Crystal record: La4AsPTe2 (Pmm2)

This crystal was derived from La2AsTe (Pmmn) by replacing 50% of the As by P in an ordered pattern.

How was it computed?
The geometry is from r2SCAN (our DFT code, 500 eV cutoff) under symmetry constraints. Single-point runs followed with LDA+SOC (VASP). Values from the hybrid HSE06 (our DFT code) and PBEsol (our DFT code) follow a separate relaxation.

Computing times, on virtual CPUs of a shared AMD EPYC server
Method | k-points | One run
r2SCAN (our DFT code) | 8×6×4 | 2.8 min on 1 CPU
r2SCAN (VASP) | 8×6×4 | not given
PBEsol (our DFT code) | 8×6×4 | 78 s on 1 CPU
LDA+SOC (VASP) | 8×6×4 | not given
r2SCAN+D4 (VASP) | 8×6×4 | not given
HSE06 (our DFT code) | 7×5×3 | 91 s on 4 CPUs
HSE03 (our DFT code) | 7×5×3 | 79 s on 4 CPUs
One run is the wall time to compute the 8-atom cell from scratch, at fixed geometry with those k-points, plus any analysis of its bands, orbitals and charges, which differs between methods.

The formation energy's elemental references include orthorhombic P. HSE06 tends to make a metal's bands too wide and its moments too large, so a GGA is often nearer to measurement. The density of states is a broadened average over interpolated bands, and can be 20% or more from the value at the Fermi level itself.

What does the calculation predict?
Property | r2SCAN | HSE06 | PBEsol | LDA+SOC
Formation energy (eV/atom) | −1.889 | −1.873 | −1.625 | n/a
Volume per atom (Å³) | 31.52 | 31.10 | 30.10 | n/a
Bulk modulus (GPa) | 64 | 64 | 67 | n/a
Density of states within 0.4 eV of E_F (states/eV per atom) | 0.41 | 0.31 | 0.42 | 0.45
Shear modulus (GPa) | 36 | 36 | 36 | n/a
Debye temperature from elasticity (K) | 255 | 257 | 253 | n/a

It has no band gap in r2SCAN, and the states at the Fermi level are mainly La d. It has none in HSE06 or HSE03 either. r2SCAN-L in the program VASP has no result, as it failed a test of convergence.

What is known of its stability?
At 0 K, PBEsol finds no imaginary vibration at the zone centre.

Where are the atoms?
The crystal is orthorhombic, Pmm2 (No. 25), with a = 4.396 Å, b = 6.320 Å, c = 9.075 Å. Its sites are P 1b (0, 1/2, 0.123); As 1c (1/2, 0, 0.878); Te 1b (0, 1/2, 0.620), 1c (1/2, 0, 0.379); La 1a (0, 0, 0.109), 1d (1/2, 1/2, 0.899), 1a (0, 0, 0.652), 1d (1/2, 1/2, 0.340).